Relaxed structures: GeSi3

In GeSi3, one Ge atom in 8 was replaced by P, As or Sb. All runs used one cell of 32 atoms, in which the atoms and the lattice relaxed.

P substituting for Ge in GeSi3 (P-4m2), 1 in 8, relaxed in PBEsol (GPAW):
{"group": "I-42m", "cell": {"a": 10.937, "c": 10.973}, "sites": [["Ge", "2b", 0, 0, 0.5], ["Ge", "4c", 0, 0.5, 0], ["Ge", "8i", 0.2487, 0.2487, 0.9984], ["P", "2a", 0, 0, 0], ["Si", "8i", 0.1221, 0.1221, 0.1255], ["Si", "8i", 0.1261, 0.1261, 0.6277], ["Si", "16j", 0.0017, 0.2488, 0.7512], ["Si", "16j", 0.1244, 0.374, 0.3708]]}

As substituting for Ge in GeSi3 (P-4m2), 1 in 8, relaxed in PBEsol (GPAW):
{"group": "I-42m", "cell": {"a": 10.969, "c": 11.005}, "sites": [["As", "2a", 0, 0, 0], ["Ge", "2b", 0, 0, 0.5], ["Ge", "4c", 0, 0.5, 0], ["Ge", "8i", 0.2499, 0.2499, 0.9984], ["Si", "8i", 0.1254, 0.1254, 0.6278], ["Si", "8i", 0.1266, 0.1266, 0.13], ["Si", "16j", 0.0016, 0.2501, 0.7499], ["Si", "16j", 0.1246, 0.3747, 0.3714]]}

Sb substituting for Ge in GeSi3 (P-4m2), 1 in 8, relaxed in PBEsol (GPAW):
{"group": "I-42m", "cell": {"a": 11.019, "c": 11.058}, "sites": [["Ge", "2b", 0, 0, 0.5], ["Ge", "4c", 0, 0.5, 0], ["Ge", "8i", 0.2479, 0.2479, 0.4985], ["Sb", "2a", 0, 0, 0], ["Si", "8i", 0.1242, 0.1242, 0.6279], ["Si", "8i", 0.1335, 0.1335, 0.1367], ["Si", "16j", 0.0013, 0.2521, 0.7478], ["Si", "16j", 0.1241, 0.3754, 0.8726]]}
